Magnetic moments of WOsFeB2 (Pnnm)

The starting structure is that of W2OsB2 (Pnnm), with the W on one of its sites replaced by Fe.

VASP relaxed the atoms and the lattice in PBE, with PBE PAW potentials (B, Fe_pv, W_sv, Os), a 520 eV cutoff, Gaussian smearing of 0.1 eV and 4×3×9 k-points along the computed cell's own vectors. The spins are collinear and spin–orbit coupling is left out, so no moment has an orbital part. An atom's moment is the part within a sphere round it, so the atoms' moments needn't add up to the cell's. In a test, such moments on V to Ni lay typically 0.2 to 0.4 μB from measured ordered moments. In a test, a search of spin orders like the one below ended with antiparallel spins for three in four known antiferromagnets, and with parallel ones for seven in eight ferromagnets.

Computing times, on virtual CPUs of a shared Intel Xeon server
Method | k-points | Work | Runs | Total CPU time
PBE (VASP) | 4×3×9 | 1 cell of 20 atoms, relaxed | 9 | 4.6 h
A total includes any relaxation, mostly from another method's geometry, and further runs for band edges, spin states, other properties or references, whose cells and meshes can differ.

The PBE formation energy is against the pure elements, each relaxed by the same method, and has no fitted corrections. In a test on known compounds, such values lay typically 0.05 eV per atom from measured enthalpies, and over 0.18 in one case of ten. It doesn't show whether the crystal is stable against other compounds.

The crystal is orthorhombic (Pnnm). Its 20-atom cell in POSCAR format:
WOsFeB2
1.0
7.4307 0 0
0 9.5107 0
0 0 2.9388
B Fe W Os
8 4 4 4
Direct
0.1166 0.4663 0.5
0.8834 0.5337 0.5
0.3834 0.9663 0
0.6166 0.0337 0
0.1171 0.2752 0.5
0.8829 0.7248 0.5
0.3829 0.7752 0
0.6171 0.2248 0
0.5454 0.8671 0.5
0.4546 0.1329 0.5
0.9546 0.3671 0
0.0454 0.6329 0
0.8289 0.141 0.5
0.1711 0.859 0.5
0.6711 0.641 0
0.3289 0.359 0
0.6359 0.3922 0.5
0.3641 0.6078 0.5
0.8641 0.8922 0
0.1359 0.1078 0

Spin moments in μB, in the same order of atoms:
PBE: 0.00 0.00 0.00 0.00 −0.01 0.01 −0.01 0.01 1.13 −1.13 1.13 −1.13 0.02 −0.02 0.02 −0.02 −0.01 0.01 −0.01 0.01

Net spin moment of the 20-atom cell: PBE gives 0.00 μB
Formation energy: PBE gives −0.281 eV/atom
Volume: PBE gives 10.38 Å³ per atom

In PBE the state given has antiparallel spins that cancel, and no gap or one of under 0.1 eV. Its spins started with sizes of 3 μB on Fe. The crystal was first relaxed from a start with parallel spins, and two other patterns of signs were then tried at that geometry. The lower lay 6 meV per atom of Fe below the first state, so it was relaxed in its turn and is the one given. The first had parallel spins, with a net moment of 3.16 μB for this cell. So small a difference leaves the true order open. The relaxation kept the symmetry of the atoms and their starting spins. Any distortions of under 0.02 Å were then averaged out.